Relaxed structures: MnPd

In MnPd, every Pd atom was replaced by Co or Pt. Each began in the structure of MnPd, and the atoms and the lattice relaxed within its symmetry.

MnPd (P4/mmm), spin-polarized, relaxed in PBE+rVV10L (VASP):
{"group": "P4/mmm", "cell": {"a": 2.819, "c": 3.648}, "sites": [["Mn", "1a", 0, 0, 0], ["Pd", "1d", 0.5, 0.5, 0.5]]}

MnPd (P4/mmm), spin-polarized, relaxed in LAK (VASP) (doubtful: it relaxed to a cell whose proportions differ from the given one's by over 8%):
{"group": "P4/mmm", "cell": {"a": 2.996, "c": 3.553}, "sites": [["Mn", "1a", 0, 0, 0], ["Pd", "1d", 0.5, 0.5, 0.5]]}

MnCo (P4/mmm), spin-polarized, relaxed in PBE+rVV10L (VASP):
{"group": "P4/mmm", "cell": {"a": 2.463, "c": 3.495}, "sites": [["Co", "1d", 0.5, 0.5, 0.5], ["Mn", "1a", 0, 0, 0]]}

MnCo (P4/mmm), spin-polarized, relaxed in LAK (VASP) (doubtful):
{"group": "P4/mmm", "cell": {"a": 2.65, "c": 3.865}, "sites": [["Co", "1d", 0.5, 0.5, 0.5], ["Mn", "1a", 0, 0, 0]]}

MnPt (P4/mmm), spin-polarized, relaxed in PBE+rVV10L (VASP):
{"group": "P4/mmm", "cell": {"a": 2.787, "c": 3.712}, "sites": [["Mn", "1a", 0, 0, 0], ["Pt", "1d", 0.5, 0.5, 0.5]]}

MnPt (P4/mmm), spin-polarized, relaxed in LAK (VASP) (doubtful: it relaxed to a cell whose proportions differ from the given one's by over 8%):
{"group": "P4/mmm", "cell": {"a": 2.92, "c": 3.634}, "sites": [["Mn", "1a", 0, 0, 0], ["Pt", "1d", 0.5, 0.5, 0.5]]}

MnCo (P4/mmm), held on the lattice of MnPd, spin-polarized, relaxed in PBEsol (GPAW):
{"group": "P4/mmm", "cell": {"a": 2.767, "c": 3.651}, "sites": [["Co", "1d", 0.5, 0.5, 0.5], ["Mn", "1a", 0, 0, 0]]}

MnCo (P4/mmm), held on the lattice of MnPd, spin-polarized, relaxed in PBE+rVV10L (VASP):
{"group": "P4/mmm", "cell": {"a": 2.819, "c": 3.648}, "sites": [["Co", "1d", 0.5, 0.5, 0.5], ["Mn", "1a", 0, 0, 0]]}

MnCo (P4/mmm), held on the lattice of MnPd, spin-polarized, relaxed in LAK (VASP) (doubtful):
{"group": "P4/mmm", "cell": {"a": 2.996, "c": 3.553}, "sites": [["Co", "1d", 0.5, 0.5, 0.5], ["Mn", "1a", 0, 0, 0]]}
